Tetragonal Sr2Pd4As3Pb from first principles

This crystal was built from Sr2Pd4As3Sb (P-4m2) by replacing Sb by Pb.

The geometry is from r2SCAN (VASP, 450 eV cutoff) under symmetry constraints. Values from PBEsol (VASP), the machine-learned potential PET-MAD-S 1.6 and SOGGA (VASP) follow a separate relaxation.

Computing times, on virtual CPUs of a shared Intel Xeon server
Method | k-points | One run
r2SCAN (VASP) | 7×7×3 | 4 min on 1 CPU
PBEsol (VASP) | 7×7×3 | 1.9 min on 1 CPU
SOGGA (VASP) | 7×7×3 | 1.9 min on 1 CPU
LAK (VASP) | 7×7×3 | 5.1 min on 1 CPU
PET-MAD-S 1.6 | n/a | under 1 s on 1 CPU
One run is the wall time to compute the 10-atom cell from scratch, at fixed geometry with those k-points, plus any analysis of its bands, orbitals and charges, which differs between methods.

SOGGA is a GGA for solids, which keeps the gradient expansion to second order. The density of states is a broadened average over interpolated bands, and can be 20% or more from the value at the Fermi level itself.

The crystal is tetragonal (P-4m2). Its primitive cell in POSCAR format:
Sr2Pd4As3Pb
1.0
4.4604 0 0
0 4.4604 0
0 0 10.6397
As Sr Pd Pb
3 2 4 1
Direct
0 0 0.5
0 0.5 0.8788
0.5 0 0.1212
0 0.5 0.236
0.5 0 0.764
0 0 0
0.5 0.5 0
0 0.5 0.6478
0.5 0 0.3522
0.5 0.5 0.5

At 0 K, PET-MAD-S 1.6 finds no imaginary vibration in a supercell of 40 atoms.

Property | Method and value
Formation energy (eV/atom) | r2SCAN gives −0.757, PBEsol gives −0.701, PET-MAD-S 1.6 gives −0.770, SOGGA gives −0.689
Volume per atom (Å³) | r2SCAN gives 21.17, PBEsol gives 20.60, PET-MAD-S 1.6 gives 21.03, SOGGA gives 20.31
Bulk modulus (GPa) | PET-MAD-S 1.6 gives 85
Density of states at E_F (states/eV per atom) | r2SCAN gives 0.54, PBEsol gives 0.56, SOGGA gives 0.56

It has no band gap in r2SCAN, and the states at the Fermi level are mainly Pd d and As p.